Relaxed structures: CdAg3

Biaxial strain was applied to CdAg3 in the (0001) plane. Positive strain is tensile. The atoms and the rest of the lattice relaxed, so that the only stress is the imposed one.

CdAg3 (P63/mmc), -1.5% biaxial strain in the (0001) plane, relaxed in r2SCAN (VASP):
{"group": "P6_3/mmc", "cell": {"a": 5.773, "c": 4.919}, "sites": [["Ag", "6h", 0.1655, 0.331, 0.25], ["Cd", "2d", "1/3", "2/3", 0.75]]}

CdAg3 (P63/mmc), -1.5% biaxial strain in the (0001) plane, relaxed in PBEsol (VASP):
{"group": "P6_3/mmc", "cell": {"a": 5.697, "c": 4.854}, "sites": [["Ag", "6h", 0.1655, 0.331, 0.25], ["Cd", "2d", "1/3", "2/3", 0.75]]}

CdAg3 (P63/mmc), -0.75% biaxial strain in the (0001) plane, relaxed in r2SCAN (VASP):
{"group": "P6_3/mmc", "cell": {"a": 5.817, "c": 4.881}, "sites": [["Ag", "6h", 0.1654, 0.3308, 0.25], ["Cd", "2d", "1/3", "2/3", 0.75]]}

CdAg3 (P63/mmc), -0.75% biaxial strain in the (0001) plane, relaxed in PBEsol (VASP):
{"group": "P6_3/mmc", "cell": {"a": 5.74, "c": 4.82}, "sites": [["Ag", "6h", 0.1654, 0.3309, 0.25], ["Cd", "2d", "1/3", "2/3", 0.75]]}

CdAg3 (P63/mmc), +0.75% biaxial strain in the (0001) plane, relaxed in r2SCAN (VASP):
{"group": "P6_3/mmc", "cell": {"a": 5.905, "c": 4.793}, "sites": [["Ag", "6h", 0.1653, 0.3305, 0.25], ["Cd", "2d", "1/3", "2/3", 0.75]]}

CdAg3 (P63/mmc), +0.75% biaxial strain in the (0001) plane, relaxed in PBEsol (VASP):
{"group": "P6_3/mmc", "cell": {"a": 5.827, "c": 4.741}, "sites": [["Ag", "6h", 0.1653, 0.3305, 0.25], ["Cd", "2d", "1/3", "2/3", 0.75]]}

CdAg3 (P63/mmc), +1.5% biaxial strain in the (0001) plane, relaxed in r2SCAN (VASP):
{"group": "P6_3/mmc", "cell": {"a": 5.949, "c": 4.758}, "sites": [["Ag", "6h", 0.1652, 0.3303, 0.25], ["Cd", "2d", "1/3", "2/3", 0.75]]}

CdAg3 (P63/mmc), +1.5% biaxial strain in the (0001) plane, relaxed in PBEsol (VASP):
{"group": "P6_3/mmc", "cell": {"a": 5.87, "c": 4.706}, "sites": [["Ag", "6h", 0.1651, 0.3303, 0.25], ["Cd", "2d", "1/3", "2/3", 0.75]]}

CdAg3 (P63/mmc), +1.5% biaxial strain in the (0001) plane, other dimensions held, relaxed in r2SCAN (VASP):
{"group": "P6_3/mmc", "cell": {"a": 5.949, "c": 4.832}, "sites": [["Ag", "6h", 0.1651, 0.3303, 0.25], ["Cd", "2d", "1/3", "2/3", 0.75]]}

CdAg3 (P63/mmc), +1.5% biaxial strain in the (0001) plane, other dimensions held, relaxed in PBEsol (VASP):
{"group": "P6_3/mmc", "cell": {"a": 5.87, "c": 4.778}, "sites": [["Ag", "6h", 0.1652, 0.3303, 0.25], ["Cd", "2d", "1/3", "2/3", 0.75]]}
